Relaxed structures: La2Cu2O5

In La2Cu2O5, one Cu atom in 8 was replaced by Zn or As. All runs used one cell of 36 atoms, in which the atoms and the lattice relaxed.

La2Cu2O5 (Pbam), relaxed in HISS:
{"group": "Pbam", "cell": {"a": 5.485, "b": 10.436, "c": 3.874}, "sites": [["Cu", "4h", 0.2109, 0.6053, 0.5], ["La", "4g", 0.1923, 0.861, 0], ["O", "2b", 0, 0, 0.5], ["O", "4g", 0.2177, 0.6038, 0], ["O", "4h", 0.0764, 0.2942, 0.5]]}

Zn substituting for Cu in La2Cu2O5 (Pbam), 1 in 8, relaxed in r2SCAN (doubtful: the result may have an error that comes from the set-up or the analysis):
36
Lattice="-5.4695 -0.0227 3.8997 5.4695 0.0227 3.8997 0.0437 10.4995 0" pbc="T T T"
Cu -1.609 1.093 1.95
O 2.275 2.282 1.95
O -0.466 3.039 1.95
Zn 1.206 4.029 1.95
O -2.684 5.252 1.95
Cu -1.092 6.365 1.95
O 0.473 7.463 1.95
O -2.292 8.258 1.95
Cu 1.637 9.398 1.95
O 0.033 10.494 1.95
O -1.585 1.085 3.895
O 3.885 1.108 3.904
La -4.399 1.4 3.87
La 1.071 1.422 3.929
La -1.634 3.811 3.891
La 3.836 3.834 3.909
O -4.273 4.182 3.86
O 1.197 4.205 3.939
O -1.135 6.345 3.9
O 4.335 6.368 3.9
La -3.764 6.682 3.895
La 1.706 6.705 3.904
La -1.041 9.05 3.902
La 4.429 9.072 3.898
O -3.866 9.394 3.894
O 1.604 9.417 3.906
Cu -1.613 1.133 5.85
O 2.301 2.192 5.85
O -0.399 2.97 5.85
Cu 1.146 4.147 5.85
O -2.665 5.253 5.85
Cu -1.086 6.36 5.85
O 0.434 7.485 5.85
O -2.276 8.294 5.85
Cu 1.633 9.384 5.85
O 0.039 10.496 5.85

Zn substituting for Cu in La2Cu2O5 (Pbam), 1 in 8, relaxed in PBEsol (doubtful: the result may have an error that comes from the set-up or the analysis):
36
Lattice="-5.4187 -0.0234 3.8763 5.4187 0.0234 3.8763 0.0449 10.4004 0" pbc="T T T"
Cu -1.618 1.069 1.938
O 2.243 2.274 1.938
O -0.475 2.985 1.938
Zn 1.159 4.021 1.938
O -2.657 5.2 1.938
Cu -1.055 6.292 1.938
O 0.483 7.414 1.938
O -2.257 8.154 1.938
Cu 1.646 9.32 1.938
O 0.032 10.391 1.938
O -4.236 4.146 3.837
O -1.576 1.074 3.872
O 3.842 1.097 3.88
La -4.373 1.392 3.85
La 1.045 1.415 3.902
La -1.64 3.766 3.869
La 3.779 3.789 3.883
O 1.183 4.169 3.916
O -1.116 6.282 3.874
O 4.303 6.305 3.878
La -3.708 6.628 3.869
La 1.71 6.651 3.883
La -1.014 8.96 3.877
La 4.405 8.984 3.875
O -3.819 9.306 3.872
O 1.6 9.329 3.881
Cu -1.62 1.11 5.814
O 2.265 2.195 5.814
O -0.407 2.922 5.814
Cu 1.113 4.12 5.814
O -2.636 5.2 5.814
Cu -1.05 6.289 5.814
O 0.444 7.44 5.814
O -2.242 8.189 5.814
Cu 1.642 9.309 5.814
O 0.038 10.398 5.814

Zn substituting for Cu in La2Cu2O5 (Pbam), 1 in 8, relaxed in HSE06 (doubtful: the result may have an error that comes from the set-up or the analysis):
36
Lattice="-5.5736 -0.0413 3.8734 5.5736 0.0413 3.8734 0.0805 10.4448 0" pbc="T T T"
Cu -1.627 1.068 1.937
O 2.247 2.216 1.937
O -0.505 3.08 1.937
Zn 1.219 4.005 1.937
O -2.672 5.24 1.937
Cu -1.071 6.311 1.937
O 0.54 7.365 1.937
O -2.308 8.303 1.937
Cu 1.69 9.371 1.937
O 0.046 10.443 1.937
O -1.575 1.067 3.843
La -4.554 1.405 3.841
O -3.958 9.342 3.837
O 3.998 1.109 3.904
La 1.02 1.446 3.905
La -1.724 3.757 3.871
La 3.85 3.798 3.876
O -4.246 4.175 3.852
O 1.328 4.217 3.894
O -1.171 6.308 3.892
O 4.403 6.349 3.855
La -3.749 6.644 3.87
La 1.824 6.686 3.876
La -0.98 8.975 3.884
La 4.594 9.017 3.863
O 1.616 9.383 3.91
Cu -1.657 1.108 5.81
O 2.339 2.093 5.81
O -0.43 2.969 5.81
Cu 1.188 4.149 5.81
O -2.646 5.235 5.81
Cu -1.076 6.305 5.81
O 0.484 7.356 5.81
O -2.248 8.338 5.81
Cu 1.677 9.358 5.81
O 0.091 10.418 5.81

As substituting for Cu in La2Cu2O5 (Pbam), 1 in 8, relaxed in r2SCAN (doubtful: the result may have an error that comes from the set-up or the analysis):
36
Lattice="-5.4667 -0.0085 3.901 5.4667 0.0085 3.901 0.0165 10.5518 0" pbc="T T T"
O 0.016 0.027 1.951
Cu -1.656 1.068 1.951
O 2.137 2.741 1.951
O -0.431 3 1.951
As 0.979 4.137 1.951
O -2.692 5.242 1.951
Cu -1.068 6.369 1.951
O 0.462 7.556 1.951
O -2.268 8.253 1.951
Cu 1.669 9.471 1.951
La -4.381 1.342 3.817
La 3.762 3.831 3.844
O 3.785 1.087 3.85
O -4.348 4.157 3.895
O 1.119 4.165 3.907
O -1.105 6.37 3.907
O 4.361 6.379 3.895
La -3.757 6.771 3.905
La 1.71 6.78 3.897
La -1.054 9.102 3.902
La 4.413 9.111 3.9
O -3.864 9.425 3.893
O 1.603 9.433 3.909
O -1.682 1.078 3.952
La 1.085 1.35 3.985
La -1.704 3.823 3.958
Cu -1.691 1.078 5.852
O 2.283 2.262 5.852
O -0.451 2.946 5.852
Cu 1.118 4.117 5.852
O -2.575 5.31 5.852
Cu -1.022 6.38 5.852
O 0.488 7.497 5.852
O -2.241 8.313 5.852
Cu 1.689 9.417 5.852
O 0.141 10.539 5.852

As substituting for Cu in La2Cu2O5 (Pbam), 1 in 8, relaxed in PBEsol (doubtful: the result may have an error that comes from the set-up or the analysis):
36
Lattice="-5.4115 -0.0087 3.8768 5.4115 0.0087 3.8768 0.0167 10.4463 0" pbc="T T T"
O 0.014 0.023 1.938
Cu -1.666 1.039 1.938
O 2.13 2.685 1.938
O -0.439 2.952 1.938
As 0.978 4.117 1.938
O -2.669 5.19 1.938
Cu -1.033 6.287 1.938
O 0.47 7.492 1.938
O -2.233 8.147 1.938
Cu 1.676 9.391 1.938
O 3.748 1.072 3.833
La -4.349 1.337 3.798
La 3.721 3.785 3.83
O -1.664 1.064 3.921
La -1.69 3.776 3.923
O -4.311 4.129 3.871
O 1.101 4.137 3.882
O -1.099 6.296 3.885
O 4.313 6.305 3.868
La -3.699 6.718 3.871
La 1.712 6.727 3.883
La -1.026 9.009 3.88
La 4.385 9.017 3.874
O -3.821 9.335 3.871
O 1.59 9.344 3.883
La 1.063 1.345 3.955
Cu -1.7 1.055 5.815
O 2.253 2.264 5.815
O -0.454 2.906 5.815
Cu 1.087 4.095 5.815
O -2.588 5.252 5.815
Cu -1.004 6.297 5.815
O 0.484 7.448 5.815
O -2.212 8.207 5.815
Cu 1.696 9.344 5.815
O 0.127 10.439 5.815

As substituting for Cu in La2Cu2O5 (Pbam), 1 in 8, relaxed in HSE06 (doubtful: the result may have an error that comes from the set-up or the analysis):
36
Lattice="-5.5415 0.103 3.9234 5.5415 -0.103 3.9234 -0.1989 10.7687 0" pbc="T T T"
Cu -1.547 1.198 1.962
O 2.029 2.643 1.962
O -0.531 3.29 1.962
As 1.081 4.078 1.962
O 2.549 5.214 1.962
Cu -1.371 6.553 1.962
O 0.328 7.38 1.962
O -2.334 8.628 1.962
Cu 1.479 9.501 1.962
O 0.006 10.73 1.962
O 0.826 4.518 3.638
La -4.151 1.232 3.823
O 1.423 9.49 3.844
O 3.8 0.877 3.876
La 3.847 3.956 3.897
La -1.695 4.059 3.95
O -1.452 6.543 3.886
La -3.988 7.003 3.89
La 4.282 9.262 3.923
La -1.259 9.365 3.924
O -1.741 0.98 3.971
La 1.391 1.129 4.024
O 4.09 6.44 3.961
La 1.553 6.9 3.957
O -4.119 9.593 4.003
O -4.715 4.621 4.209
O 0.306 -0.004 5.885
Cu -1.552 1.167 5.885
O 2.244 2.364 5.885
O -0.689 3.346 5.885
Cu 1.079 4.122 5.885
O 2.63 5.318 5.885
Cu -1.326 6.622 5.885
O 0.388 7.579 5.885
O -2.457 8.544 5.885
Cu 1.556 9.495 5.885
